Relaxed structures: W2SSe3

The amount of P in W2SSe3 was varied, by putting it in place of one S atom in cells of 36 and 24 atoms. In each cell the atoms and the lattice relaxed.

W2SSe3 (P-3m1), relaxed in PBE+D3(BJ) (GPAW):
{"group": "P-3m1", "cell": {"a": 3.245, "c": 25.229}, "sites": [["S", "2d", "1/3", "2/3", 0.8115], ["Se", "2d", "1/3", "2/3", 0.3057], ["Se", "2d", "1/3", "2/3", 0.4402], ["Se", "2d", "1/3", "2/3", 0.9399], ["W", "2d", "1/3", "2/3", 0.1278], ["W", "2d", "1/3", "2/3", 0.6271]]}

P substituting for S in W2SSe3 (P-3m1), 16.7% P, spin-polarized, relaxed in PBE+D3(BJ) (GPAW):
{"group": "P31m", "cell": {"a": 5.632, "c": 24.981}, "sites": [["P", "1a", 0, 0, 0.5582], ["S", "2b", "1/3", "2/3", 0.5597], ["S", "3c", 0, 0.3333, 0.9382], ["Se", "1a", 0, 0, 0.0557], ["Se", "1a", 0, 0, 0.1914], ["Se", "1a", 0, 0, 0.6883], ["Se", "2b", "1/3", "2/3", 0.0557], ["Se", "2b", "1/3", "2/3", 0.1914], ["Se", "2b", "1/3", "2/3", 0.6885], ["Se", "3c", 0, 0.3317, 0.447], ["Se", "3c", 0, 0.3333, 0.8088], ["Se", "3c", 0, 0.3337, 0.3113], ["W", "1a", 0, 0, 0.379], ["W", "1a", 0, 0, 0.8772], ["W", "2b", "1/3", "2/3", 0.3793], ["W", "2b", "1/3", "2/3", 0.8772], ["W", "3c", 0, 0.3325, 0.62], ["W", "3c", 0, 0.3333, 0.1236]]}

P substituting for S in W2SSe3 (P-3m1), 25% P, spin-polarized, relaxed in PBE+D3(BJ) (GPAW):
24
Lattice="1.6253 -2.8151 0 -3.2505 0 0 0 0 -50.1604" pbc="T T T"
Se 0 0 -48.823
W 0 -1.877 -47.128
Se 0 0 -45.434
Se 0 -1.877 -42.422
W 0 0 -40.727
Se 0 -1.877 -39.032
S 0 0 -36.075
W 0 -1.877 -34.546
Se 0 0 -32.841
Se 0 -1.877 -29.809
W 0 0 -28.103
S 0 -1.877 -26.574
Se 0 0 -23.622
W 0 -1.877 -21.928
Se 0 0 -20.233
Se 0 -1.877 -17.231
W 0 0 -15.536
Se 0 -1.877 -13.836
P 0 0 -11.079
W 0 -1.877 -9.563
Se 0 0 -7.827
Se 0 -1.877 -4.833
W 0 0 -3.125
S 0 -1.877 -1.599
